Relaxed structures: MoCrB4

A uniaxial stress strained MoCrB4 along [1-100]. Positive strain is tensile. The atoms and the rest of the lattice relaxed, so that the only stress is the imposed one.

MoCrB4 (P6/mmm), spin-polarized, relaxed in PBE (VASP):
{"group": "P6/mmm", "cell": {"a": 3.021, "c": 6.305}, "sites": [["B", "4h", "1/3", "2/3", 0.2363], ["Cr", "1a", 0, 0, 0], ["Mo", "1b", 0, 0, 0.5]]}

MoCrB4 (P6/mmm), +0.75% uniaxial strain along [1-100], spin-polarized, relaxed in PBE (VASP):
{"group": "Cmmm", "cell": {"a": 3.018, "b": 5.273, "c": 6.288}, "sites": [["B", "8n", 0, 0.3335, 0.2363], ["Cr", "2a", 0, 0, 0], ["Mo", "2d", 0, 0, 0.5]]}

MoCrB4 (P6/mmm), +1.5% uniaxial strain along [1-100], spin-polarized, relaxed in PBE (VASP):
{"group": "Cmmm", "cell": {"a": 3.015, "b": 5.312, "c": 6.271}, "sites": [["B", "8n", 0, 0.3337, 0.2363], ["Cr", "2a", 0, 0, 0], ["Mo", "2d", 0, 0, 0.5]]}

MoCrB4 (P6/mmm), +2.25% uniaxial strain along [1-100], spin-polarized, relaxed in PBE (VASP):
{"group": "Cmmm", "cell": {"a": 3.012, "b": 5.351, "c": 6.254}, "sites": [["B", "8n", 0, 0.3338, 0.2362], ["Cr", "2a", 0, 0, 0], ["Mo", "2d", 0, 0, 0.5]]}

MoCrB4 (P6/mmm), +2.25% uniaxial strain along [1-100], other dimensions held, spin-polarized, relaxed in PBE (VASP):
{"group": "Cmmm", "cell": {"a": 3.021, "b": 5.351, "c": 6.304}, "sites": [["B", "8n", 0, 0.3337, 0.2367], ["Cr", "2a", 0, 0, 0], ["Mo", "2d", 0, 0, 0.5]]}
